Computed properties of BaNi2Ga (R-3m)

BaNi2Ga was derived from BaPd2Ga (R-3m) by replacing Pd by Ni.

Method
The geometry is from r2SCAN (VASP, 520 eV cutoff) under symmetry constraints. Single-point runs followed with optB86b-vdW (VASP). Values from the machine-learned potential SevenNet-0 follow a separate relaxation.

Computing times, on virtual CPUs of a shared Intel Xeon server
Method | k-points | One run
r2SCAN (VASP) | 10×10×10 | not given
r2SCAN (GPAW) | 10×10×10 | 13 min on 8 CPUs
optB86b-vdW (VASP) | 10×10×10 | not given
SevenNet-0 | n/a | under 1 s on 1 CPU
PBEsol+DMFT (w2dynamics) | 10×10×10 | not given
One run is the wall time to compute the 4-atom cell from scratch, at fixed geometry with those k-points, plus any analysis of its bands, orbitals and charges, which differs between methods. DMFT's k-points and times are for primitive cells, which can have fewer atoms, and one run covers its bands and all the iterations of its loop.

The properties listed below are for a state with no moment on Ni. The density of states is a broadened average over interpolated bands, and can be 20% or more from the value at the Fermi level itself.

Properties
Formation energy (eV/atom): r2SCAN gives −0.326, SevenNet-0 gives −0.330
Volume per atom (Å³): r2SCAN gives 20.78, SevenNet-0 gives 21.86
Bulk modulus (GPa): SevenNet-0 gives 52
Density of states within 0.4 eV of E_F (states/eV per atom): r2SCAN gives 0.64, optB86b-vdW gives 0.70

It has no band gap in r2SCAN, and the states at the Fermi level are mainly Ni d. Dynamical mean-field theory (PBEsol+DMFT in w2dynamics; U = 8.5 eV and J = 0.93 eV on Ni d) describes the paramagnet at 600 K. Such results depend on U and J. The paramagnet is a Fermi liquid. It has a mass enhancement of 1.3 and no large unscreened d moment.

Stability
At 0 K, SevenNet-0 finds no imaginary vibration in a supercell of 32 atoms.

Structure
The crystal is trigonal (R-3m). Its primitive cell in extended XYZ format, in Å:
4
Lattice="-4.1839 0 0 2.0919 -3.6233 0 2.0919 1.2078 5.4835" pbc="T T T"
Ga 2.092 -1.208 2.742
Ni 0 0 3.013
Ni 0 -2.416 2.47
Ba 0 0 0